Relaxed structures: Mg3Zn2Se5

In Mg3Zn2Se5, every Zn atom was replaced by Cu, Cd or Sn. Each began in the structure of Mg3Zn2Se5, and the atoms and the lattice relaxed within its symmetry.

Mg3Zn2Se5 (R-3m), relaxed in r2SCAN (our DFT code):
{"group": "R-3m", "cell": {"a": 3.828, "c": 46.859}, "sites": [["Mg", "3a", 0, 0, 0], ["Mg", "6c", 0, 0, 0.2005], ["Se", "3b", 0, 0, 0.5], ["Se", "6c", 0, 0, 0.0985], ["Se", "6c", 0, 0, 0.299], ["Zn", "6c", 0, 0, 0.3997]]}

Mg3Zn2Se5 (R-3m), relaxed in SOGGA (VASP):
{"group": "R-3m", "cell": {"a": 3.791, "c": 46.458}, "sites": [["Mg", "3a", 0, 0, 0], ["Mg", "6c", 0, 0, 0.2006], ["Se", "3b", 0, 0, 0.5], ["Se", "6c", 0, 0, 0.098], ["Se", "6c", 0, 0, 0.2987], ["Zn", "6c", 0, 0, 0.3997]]}

Mg3Zn2Se5 (R-3m), relaxed in r2SCAN+D3(BJ)-ATM (our DFT code):
{"group": "R-3m", "cell": {"a": 3.809, "c": 46.635}, "sites": [["Mg", "3a", 0, 0, 0], ["Mg", "6c", 0, 0, 0.2005], ["Se", "3b", 0, 0, 0.5], ["Se", "6c", 0, 0, 0.0985], ["Se", "6c", 0, 0, 0.299], ["Zn", "6c", 0, 0, 0.3997]]}

Mg3Zn2Se5 (R-3m), relaxed in r2SCANh (our DFT code):
{"group": "R-3m", "cell": {"a": 3.823, "c": 46.808}, "sites": [["Mg", "3a", 0, 0, 0], ["Mg", "6c", 0, 0, 0.2005], ["Se", "3b", 0, 0, 0.5], ["Se", "6c", 0, 0, 0.0985], ["Se", "6c", 0, 0, 0.299], ["Zn", "6c", 0, 0, 0.3997]]}

Mg3Cu2Se5 (R-3m), unstable to distortion according to a learned potential, relaxed in PBEsol (our DFT code):
{"group": "R-3m", "cell": {"a": 3.752, "c": 45.948}, "sites": [["Cu", "6c", 0, 0, 0.3994], ["Mg", "3a", 0, 0, 0], ["Mg", "6c", 0, 0, 0.2015], ["Se", "3b", 0, 0, 0.5], ["Se", "6c", 0, 0, 0.0958], ["Se", "6c", 0, 0, 0.2979]]}

Mg3Cu2Se5 (R-3m), unstable to distortion according to a learned potential, relaxed in SOGGA (VASP):
{"group": "R-3m", "cell": {"a": 3.736, "c": 45.786}, "sites": [["Cu", "6c", 0, 0, 0.3993], ["Mg", "3a", 0, 0, 0], ["Mg", "6c", 0, 0, 0.2015], ["Se", "3b", 0, 0, 0.5], ["Se", "6c", 0, 0, 0.0957], ["Se", "6c", 0, 0, 0.2978]]}

Mg3Cu2Se5 (R-3m), unstable to distortion according to a learned potential, relaxed in HSE06 (our DFT code):
{"group": "R-3m", "cell": {"a": 3.791, "c": 46.122}, "sites": [["Cu", "6c", 0, 0, 0.3996], ["Mg", "3a", 0, 0, 0], ["Mg", "6c", 0, 0, 0.2013], ["Se", "3b", 0, 0, 0.5], ["Se", "6c", 0, 0, 0.0968], ["Se", "6c", 0, 0, 0.2989]]}

Mg3Cd2Se5 (R-3m), relaxed in r2SCAN (our DFT code):
{"group": "R-3m", "cell": {"a": 3.934, "c": 48.218}, "sites": [["Cd", "6c", 0, 0, 0.4004], ["Mg", "3a", 0, 0, 0], ["Mg", "6c", 0, 0, 0.1991], ["Se", "3b", 0, 0, 0.5], ["Se", "6c", 0, 0, 0.102], ["Se", "6c", 0, 0, 0.3011]]}

Mg3Cd2Se5 (R-3m), relaxed in PBEsol (our DFT code):
{"group": "R-3m", "cell": {"a": 3.911, "c": 47.841}, "sites": [["Cd", "6c", 0, 0, 0.4004], ["Mg", "3a", 0, 0, 0], ["Mg", "6c", 0, 0, 0.1992], ["Se", "3b", 0, 0, 0.5], ["Se", "6c", 0, 0, 0.1017], ["Se", "6c", 0, 0, 0.3009]]}

Mg3Cd2Se5 (R-3m), relaxed in SOGGA (VASP):
{"group": "R-3m", "cell": {"a": 3.899, "c": 47.697}, "sites": [["Cd", "6c", 0, 0, 0.4004], ["Mg", "3a", 0, 0, 0], ["Mg", "6c", 0, 0, 0.1992], ["Se", "3b", 0, 0, 0.5], ["Se", "6c", 0, 0, 0.1018], ["Se", "6c", 0, 0, 0.301]]}

Mg3Cd2Se5 (R-3m), relaxed in HSE06 (our DFT code):
{"group": "R-3m", "cell": {"a": 3.932, "c": 48.175}, "sites": [["Cd", "6c", 0, 0, 0.4004], ["Mg", "3a", 0, 0, 0], ["Mg", "6c", 0, 0, 0.1991], ["Se", "3b", 0, 0, 0.5], ["Se", "6c", 0, 0, 0.1021], ["Se", "6c", 0, 0, 0.3011]]}

Mg3Sn2Se5 (R-3m), relaxed in PBEsol (our DFT code):
{"group": "R-3m", "cell": {"a": 4.003, "c": 49.614}, "sites": [["Mg", "3a", 0, 0, 0], ["Mg", "6c", 0, 0, 0.1977], ["Se", "3b", 0, 0, 0.5], ["Se", "6c", 0, 0, 0.1055], ["Se", "6c", 0, 0, 0.3031], ["Sn", "6c", 0, 0, 0.4013]]}

Mg3Sn2Se5 (R-3m), relaxed in SOGGA (VASP):
{"group": "R-3m", "cell": {"a": 3.986, "c": 49.417}, "sites": [["Mg", "3a", 0, 0, 0], ["Mg", "6c", 0, 0, 0.1977], ["Se", "3b", 0, 0, 0.5], ["Se", "6c", 0, 0, 0.1054], ["Se", "6c", 0, 0, 0.3031], ["Sn", "6c", 0, 0, 0.4013]]}

Mg3Sn2Se5 (R-3m), relaxed in r2SCAN+D3(BJ)-ATM (our DFT code):
{"group": "R-3m", "cell": {"a": 4.004, "c": 49.917}, "sites": [["Mg", "3a", 0, 0, 0], ["Mg", "6c", 0, 0, 0.1976], ["Se", "3b", 0, 0, 0.5], ["Se", "6c", 0, 0, 0.1058], ["Se", "6c", 0, 0, 0.3033], ["Sn", "6c", 0, 0, 0.4013]]}

Mg3Sn2Se5 (R-3m), relaxed in r2SCANh (our DFT code):
{"group": "R-3m", "cell": {"a": 4.019, "c": 50.071}, "sites": [["Mg", "3a", 0, 0, 0], ["Mg", "6c", 0, 0, 0.1976], ["Se", "3b", 0, 0, 0.5], ["Se", "6c", 0, 0, 0.1057], ["Se", "6c", 0, 0, 0.3032], ["Sn", "6c", 0, 0, 0.4013]]}

Mg3Sn2Se5 (R-3m), relaxed in HSE06 (our DFT code):
{"group": "R-3m", "cell": {"a": 4.024, "c": 49.98}, "sites": [["Mg", "3a", 0, 0, 0], ["Mg", "6c", 0, 0, 0.1976], ["Se", "3b", 0, 0, 0.5], ["Se", "6c", 0, 0, 0.1057], ["Se", "6c", 0, 0, 0.3032], ["Sn", "6c", 0, 0, 0.4013]]}

Mg3Sn2Se5 (R-3m), held on the lattice of Mg3Zn2Se5, relaxed in r2SCAN (our DFT code):
{"group": "R-3m", "cell": {"a": 3.828, "c": 46.86}, "sites": [["Mg", "3a", 0, 0, 0], ["Mg", "6c", 0, 0, 0.1973], ["Se", "3b", 0, 0, 0.5], ["Se", "6c", 0, 0, 0.1061], ["Se", "6c", 0, 0, 0.3034], ["Sn", "6c", 0, 0, 0.4014]]}

Mg3Sn2Se5 (R-3m), held on the lattice of Mg3Zn2Se5, relaxed in PBEsol (our DFT code):
{"group": "R-3m", "cell": {"a": 3.805, "c": 46.61}, "sites": [["Mg", "3a", 0, 0, 0], ["Mg", "6c", 0, 0, 0.1974], ["Se", "3b", 0, 0, 0.5], ["Se", "6c", 0, 0, 0.106], ["Se", "6c", 0, 0, 0.3033], ["Sn", "6c", 0, 0, 0.4014]]}

Mg3Sn2Se5 (R-3m), held on the lattice of Mg3Zn2Se5, relaxed in SOGGA (VASP):
{"group": "R-3m", "cell": {"a": 3.791, "c": 46.451}, "sites": [["Mg", "3a", 0, 0, 0], ["Mg", "6c", 0, 0, 0.1974], ["Se", "3b", 0, 0, 0.5], ["Se", "6c", 0, 0, 0.1059], ["Se", "6c", 0, 0, 0.3033], ["Sn", "6c", 0, 0, 0.4014]]}

Mg3Sn2Se5 (R-3m), held on the lattice of Mg3Zn2Se5, relaxed in HSE06 (our DFT code):
{"group": "R-3m", "cell": {"a": 3.829, "c": 46.869}, "sites": [["Mg", "3a", 0, 0, 0], ["Mg", "6c", 0, 0, 0.1973], ["Se", "3b", 0, 0, 0.5], ["Se", "6c", 0, 0, 0.1061], ["Se", "6c", 0, 0, 0.3034], ["Sn", "6c", 0, 0, 0.4015]]}
